Crystal record: Hg5AuCu2 (I4/mmm)

Hg5AuCu2 was modelled from Au3Cu (Pm-3m) by replacing 83.3% of the Au by Hg in an ordered pattern.

The DFT code relaxed the cell in r2SCAN, with the DFT code's soft PAW datasets, plane waves to 500 eV, Gaussian smearing of 0.1 eV. A copy was also relaxed with the hybrid HSE06 and PBEsol.

Computing times, on virtual CPUs of a shared AMD EPYC server
Method | k-points | One run
r2SCAN | 9×9×9 | 1.7 min on 1 CPU
PBEsol | 9×9×9 | 2 min on 1 CPU
r2SCAN+SOC | 9×9×9 | 1.9 min on 2 CPUs
HSE06 | 7×7×7 | 46 s on 12 CPUs
One run is the wall time to compute the 8-atom cell from scratch, at fixed geometry with those k-points, plus any analysis of its bands, orbitals and charges, which differs between methods.

A machine-learned potential finds that this structure, once disturbed, distorts and gains at least 111 meV per atom. HSE06 tends to make a metal's bands too wide and its moments too large, so a GGA is often nearer to measurement. The density of states is a broadened average over interpolated bands, and can be 20% or more from the value at the Fermi level itself.

data_Hg5AuCu2
_symmetry_space_group_name_H-M 'I4/mmm'
_symmetry_Int_Tables_number 139
_cell_length_a 6.043
_cell_length_b 6.043
_cell_length_c 8.288
_cell_angle_alpha 90
_cell_angle_beta 90
_cell_angle_gamma 90
loop_
_atom_site_label
_atom_site_fract_x
_atom_site_fract_y
_atom_site_fract_z
Cu1 0 0.5 0
Hg1 0.25 0.25 0.25
Hg2 0 0 0
Au1 0 0 0.5

At 0 K, r2SCAN finds it unstable, with imaginary vibration at the zone centre (down to 36i cm⁻¹). In r2SCAN it is unstable against its elements.

Formation energy (eV/atom): r2SCAN gives 0.229, HSE06 gives 0.129, PBEsol gives 0.159
Volume per atom (Å³): r2SCAN gives 18.92, HSE06 gives 19.04, PBEsol gives 18.13
Bulk modulus (GPa): PBEsol gives 95
Density of states within 0.4 eV of E_F (states/eV per atom): r2SCAN gives 0.32, HSE06 gives 0.27, PBEsol gives 0.32

It has no band gap in r2SCAN. It has none in HSE06 either. The machine-learned potential MACE-MPA-0 disagrees on the bulk modulus, giving 71 GPa.